Relaxed structures: TaSi2

In TaSi2, one Ta atom in 9 was replaced by Sr or Pd. All runs used one cell of 27 atoms, in which the atoms and the lattice relaxed.

TaSi2 (P3212), relaxed in optPBE-vdW (VASP):
{"group": "P3_212", "cell": {"a": 4.835, "c": 6.62}, "sites": [["Si", "3b", 0.1591, 0.3182, "5/6"], ["Si", "3b", 0.3179, 0.159, 0.5], ["Ta", "3b", 0.5001, 0.0002, "5/6"]]}

Sr substituting for Ta in TaSi2 (P3212), 1 in 9, relaxed in r2SCAN (our DFT code):
27
Lattice="4.8418 0 6.7017 -2.4204 4.1839 6.7014 -2.4204 -4.1839 6.7014" pbc="T T T"
Si -1.161 -0.68 4.321
Si 1.172 0.673 4.457
Ta -1.237 2.072 4.471
Si -2.42 -2.947 6.701
Sr -2.42 -0.014 6.701
Ta 2.421 0.007 6.69
Si 0.108 1.375 6.65
Si -2.42 2.941 6.701
Si 0.116 -1.38 6.775
Si 1.201 -0.683 8.924
Si 3.687 0.683 8.911
Ta 1.209 2.117 8.913
Si -1.266 3.511 8.929
Ta -1.211 -2.099 8.963
Si -1.154 0.691 9.063
Si 1.155 0.691 11.041
Ta 1.212 -2.099 11.141
Si -1.2 -0.683 11.18
Si -3.686 0.683 11.194
Ta -1.208 2.117 11.191
Si 1.267 3.511 11.175
Si -0.115 -1.38 13.33
Ta -2.42 0.007 13.415
Si -0.107 1.375 13.454
Si -1.171 0.673 15.648
Ta 1.238 2.072 15.634
Si 1.162 -0.68 15.783

Sr substituting for Ta in TaSi2 (P3212), 1 in 9, relaxed in PBEsol (our DFT code):
27
Lattice="4.8169 0 6.681 -2.4085 4.1657 6.681 -2.4085 -4.1657 6.681" pbc="T T T"
Si -1.16 -0.68 4.33
Si 1.171 0.673 4.446
Ta -1.227 2.066 4.456
Si 0.09 1.371 6.642
Si -2.408 -2.918 6.681
Si 0.095 -1.375 6.737
Sr -2.408 -0.01 6.681
Ta 2.405 0.006 6.671
Si -2.408 2.915 6.681
Ta -1.205 -2.089 8.932
Si 1.194 -0.681 8.896
Si 3.661 0.681 8.886
Ta 1.202 2.105 8.892
Si -1.254 3.493 8.901
Si -1.154 0.686 9.017
Si 1.154 0.686 11.026
Ta 1.205 -2.089 11.111
Si -1.194 -0.681 11.147
Si 1.254 3.493 11.142
Si -3.661 0.681 11.157
Ta -1.202 2.105 11.152
Si -0.095 -1.375 13.306
Ta -2.405 0.006 13.373
Si -0.089 1.371 13.401
Si -1.171 0.673 15.597
Ta 1.227 2.066 15.587
Si 1.16 -0.68 15.713

Sr substituting for Ta in TaSi2 (P3212), 1 in 9, relaxed in optPBE-vdW (VASP):
27
Lattice="4.8986 0 6.7649 -2.4497 4.2327 6.7653 -2.4497 -4.2327 6.7653" pbc="T T T"
Si -1.177 -0.69 4.363
Si 1.19 0.681 4.5
Ta -1.255 2.095 4.515
Si 0.102 1.395 6.717
Si -2.45 -2.979 6.765
Si 0.11 -1.401 6.837
Sr -2.45 -0.015 6.765
Ta 2.446 0.007 6.754
Si -2.45 2.972 6.765
Ta -1.228 -2.124 9.05
Si 1.218 -0.691 9.01
Si 3.723 0.693 8.998
Ta 1.223 2.143 8.998
Si -1.272 3.55 9.014
Si -1.174 0.702 9.149
Si 1.174 0.702 11.147
Ta 1.227 -2.124 11.246
Si -1.219 -0.691 11.286
Si -3.724 0.693 11.298
Ta -1.224 2.143 11.298
Si 1.271 3.55 11.282
Si -0.111 -1.401 13.458
Ta -2.447 0.007 13.541
Si -0.103 1.395 13.579
Si -1.19 0.681 15.796
Ta 1.254 2.095 15.78
Si 1.176 -0.69 15.933

Sr substituting for Ta in TaSi2 (P3212), 1 in 9, relaxed in r2SCAN+SOC (our DFT code):
27
Lattice="4.8404 0 6.6997 -2.4211 4.1816 6.7004 -2.4211 -4.1816 6.7004" pbc="T T T"
Si -1.16 -0.68 4.323
Si 1.173 0.673 4.456
Ta -1.237 2.072 4.47
Si 0.107 1.372 6.649
Si -2.421 -2.945 6.7
Sr -2.421 -0.013 6.7
Ta 2.42 0.006 6.688
Si -2.421 2.939 6.7
Si 0.114 -1.377 6.771
Si 1.199 -0.682 8.922
Si 3.685 0.682 8.909
Ta 1.207 2.116 8.912
Si -1.267 3.508 8.927
Ta -1.212 -2.098 8.962
Si -1.155 0.69 9.06
Si 1.153 0.69 11.04
Ta 1.211 -2.098 11.139
Si -1.201 -0.682 11.179
Si -3.687 0.682 11.192
Ta -1.209 2.116 11.189
Si 1.265 3.508 11.173
Si -0.116 -1.377 13.329
Ta -2.422 0.006 13.412
Si -0.109 1.372 13.451
Si -1.174 0.673 15.645
Ta 1.235 2.072 15.631
Si 1.158 -0.68 15.777

Sr substituting for Ta in TaSi2 (P3212), 1 in 9, relaxed in HSE06 (our DFT code):
27
Lattice="4.8376 0 6.6827 -2.4183 4.1801 6.6824 -2.4183 -4.1801 6.6824" pbc="T T T"
Si -1.166 -0.681 4.319
Si 1.172 0.673 4.444
Ta -1.236 2.072 4.456
Si 0.095 1.363 6.637
Si -2.418 -2.937 6.682
Si 0.104 -1.366 6.747
Sr -2.418 -0.013 6.682
Ta 2.419 0.008 6.67
Si -2.418 2.929 6.682
Ta -1.21 -2.097 8.936
Si 1.202 -0.682 8.9
Si 3.682 0.68 8.889
Ta 1.206 2.113 8.889
Si -1.263 3.507 8.906
Si -1.161 0.691 9.028
Si 1.162 0.691 11.019
Ta 1.211 -2.097 11.111
Si -1.201 -0.682 11.147
Si 1.264 3.507 11.142
Si -3.681 0.68 11.159
Ta -1.205 2.113 11.159
Si -0.103 -1.366 13.3
Ta -2.418 0.008 13.378
Si -0.094 1.363 13.411
Si -1.171 0.673 15.604
Ta 1.237 2.072 15.591
Si 1.167 -0.681 15.728

Pd substituting for Ta in TaSi2 (P3212), 1 in 9, relaxed in r2SCAN (our DFT code):
27
Lattice="4.7292 0 6.6069 -2.3683 4.134 6.6095 -2.3683 -4.134 6.6095" pbc="T T T"
Si -1.167 -0.65 4.371
Si 1.117 0.675 4.399
Ta -1.204 2.043 4.406
Si -2.368 -2.877 6.609
Si 0.024 -1.346 6.635
Pd -2.368 -0.017 6.609
Ta 2.341 0.006 6.595
Si 0.019 1.352 6.578
Si -2.368 2.883 6.609
Ta -1.179 -2.057 8.812
Si 1.129 -0.67 8.797
Si -1.166 0.651 8.841
Si 3.597 0.674 8.787
Ta 1.172 2.075 8.773
Si -1.238 3.453 8.807
Ta 1.171 -2.057 11.014
Si -1.137 -0.67 11.029
Si -3.605 0.674 11.039
Si 1.159 0.651 10.985
Si 1.23 3.453 11.019
Ta -1.179 2.075 11.053
Si -0.032 -1.346 13.191
Ta -2.348 0.006 13.231
Si -0.026 1.352 13.248
Si -1.125 0.675 15.426
Ta 1.197 2.043 15.42
Si 1.16 -0.65 15.455

Pd substituting for Ta in TaSi2 (P3212), 1 in 9, relaxed in PBEsol (our DFT code):
27
Lattice="4.7135 0 6.5987 -2.3613 4.1198 6.602 -2.3613 -4.1198 6.602" pbc="T T T"
Si -1.166 -0.653 4.371
Si 1.119 0.675 4.395
Ta -1.2 2.037 4.401
Si -2.361 -2.858 6.602
Si 0.019 -1.346 6.624
Pd -2.361 -0.015 6.602
Ta 2.333 0.006 6.587
Si 0.013 1.352 6.573
Si -2.361 2.861 6.602
Ta -1.177 -2.049 8.802
Si 1.13 -0.67 8.787
Si -1.164 0.653 8.827
Si 3.58 0.673 8.779
Ta 1.168 2.067 8.762
Si -1.229 3.44 8.798
Ta 1.168 -2.049 11
Si -1.139 -0.67 11.015
Si -3.589 0.673 11.024
Si 1.155 0.653 10.976
Ta -1.177 2.067 11.04
Si 1.22 3.44 11.005
Si -0.028 -1.346 13.178
Ta -2.342 0.006 13.216
Si -0.022 1.352 13.23
Si 1.157 -0.653 15.431
Si -1.128 0.675 15.408
Ta 1.191 2.037 15.402

Pd substituting for Ta in TaSi2 (P3212), 1 in 9, relaxed in optPBE-vdW (VASP):
27
Lattice="4.7925 0 6.6678 -2.3987 4.1887 6.6695 -2.3987 -4.1887 6.6695" pbc="T T T"
Si -1.181 -0.66 4.41
Si 1.139 0.687 4.438
Ta -1.222 2.067 4.445
Si 0.018 1.374 6.64
Si -2.399 -2.913 6.669
Si 0.027 -1.369 6.694
Pd -2.399 -0.026 6.669
Ta 2.369 0.007 6.654
Si -2.399 2.919 6.669
Ta -1.195 -2.082 8.893
Si 1.148 -0.679 8.877
Si -1.183 0.661 8.918
Si 3.64 0.685 8.867
Ta 1.186 2.103 8.856
Si -1.247 3.5 8.89
Ta 1.19 -2.082 11.114
Si -1.153 -0.679 11.129
Si -3.645 0.685 11.14
Si 1.178 0.661 11.088
Si 1.242 3.5 11.117
Ta -1.191 2.103 11.151
Si -0.032 -1.369 13.313
Ta -2.374 0.007 13.353
Si -0.023 1.374 13.367
Si 1.176 -0.66 15.597
Si -1.143 0.687 15.568
Ta 1.217 2.067 15.561

Pd substituting for Ta in TaSi2 (P3212), 1 in 9, relaxed in r2SCAN+SOC (our DFT code):
27
Lattice="4.7271 0 6.6071 -2.3671 4.1324 6.6097 -2.3671 -4.1324 6.6097" pbc="T T T"
Si -1.167 -0.65 4.371
Si 1.117 0.674 4.4
Ta -1.203 2.043 4.406
Si -2.367 -2.874 6.61
Si 0.024 -1.345 6.635
Pd -2.367 -0.019 6.61
Ta 2.34 0.006 6.596
Si 0.018 1.351 6.579
Si -2.367 2.881 6.61
Ta -1.178 -2.057 8.814
Si 1.128 -0.669 8.797
Si -1.167 0.652 8.841
Si 3.596 0.675 8.788
Ta 1.171 2.074 8.773
Si -1.237 3.452 8.808
Ta 1.171 -2.057 11.013
Si -1.135 -0.669 11.029
Si -3.603 0.675 11.039
Si 1.16 0.652 10.986
Si 1.23 3.452 11.019
Ta -1.178 2.074 11.054
Si -0.031 -1.345 13.191
Ta -2.347 0.006 13.231
Si -0.025 1.351 13.248
Si -1.124 0.674 15.426
Ta 1.196 2.043 15.421
Si 1.16 -0.65 15.455

Pd substituting for Ta in TaSi2 (P3212), 1 in 9, relaxed in HSE06 (our DFT code):
27
Lattice="4.7278 0 6.5942 -2.3688 4.1357 6.5977 -2.3688 -4.1357 6.5977" pbc="T T T"
Si -1.167 -0.65 4.361
Si 1.118 0.678 4.389
Ta -1.207 2.038 4.397
Si -2.369 -2.878 6.598
Si 0.024 -1.347 6.622
Pd -2.369 -0.015 6.598
Ta 2.338 0.005 6.581
Si 0.017 1.353 6.565
Si -2.369 2.881 6.598
Ta -1.179 -2.053 8.791
Si 1.13 -0.671 8.782
Si -1.169 0.649 8.825
Si 3.594 0.675 8.769
Ta 1.168 2.078 8.756
Si -1.238 3.456 8.792
Ta 1.169 -2.053 10.999
Si -1.14 -0.671 11.008
Si 1.159 0.649 10.965
Si -3.604 0.675 11.021
Ta -1.178 2.078 11.033
Si 1.228 3.456 10.998
Si -0.034 -1.347 13.167
Ta -2.348 0.005 13.209
Si -0.026 1.353 13.224
Si 1.157 -0.65 15.429
Si -1.128 0.678 15.401
Ta 1.198 2.038 15.392
